Relaxed structures: Co2GeSi

Shear strain was applied to Co2GeSi between [001] and [010]. The strain is the decrease of the right angle between them, in hundredths of a radian. Only the atoms relaxed in the strained cells.

Co2GeSi (P21), +1.5% shear strain between [001] and [010], relaxed in PBE (GPAW):
8
Lattice="-4.5505 -0.0341 0 -0.034 -4.5374 0 0.0482 0.0004 4.5351" pbc="T T T"
Co -4.045 -3.923 0.619
Si -1.892 -3.005 0.708
Ge -4.119 -1.586 1.539
Co -1.796 -0.643 1.611
Co -2.74 -2.922 2.93
Ge -0.423 -3.83 2.99
Si -2.636 -0.743 3.825
Co -0.495 -1.634 3.918

Co2GeSi (P21), +3% shear strain between [001] and [010], relaxed in PBE (GPAW):
8
Lattice="-4.5505 -0.0683 0 -0.0681 -4.5374 0 0.0482 0.0007 4.5351" pbc="T T T"
Co -4.073 -3.95 0.62
Si -1.914 -3.019 0.706
Ge -4.13 -1.615 1.537
Co -1.804 -0.656 1.614
Co -2.764 -2.944 2.933
Ge -0.451 -3.834 2.988
Si -2.64 -0.763 3.824
Co -0.505 -1.64 3.918

Co2GeSi (P21), +4.5% shear strain between [001] and [010], relaxed in PBE (GPAW):
8
Lattice="-4.5505 -0.1024 0 -0.1021 -4.5374 0 0.0482 0.0011 4.5351" pbc="T T T"
Co -4.101 -3.976 0.621
Si -1.935 -3.033 0.705
Ge -4.141 -1.643 1.534
Co -1.813 -0.67 1.616
Co -2.789 -2.967 2.937
Ge -0.479 -3.837 2.985
Si -2.646 -0.784 3.823
Co -0.514 -1.645 3.919
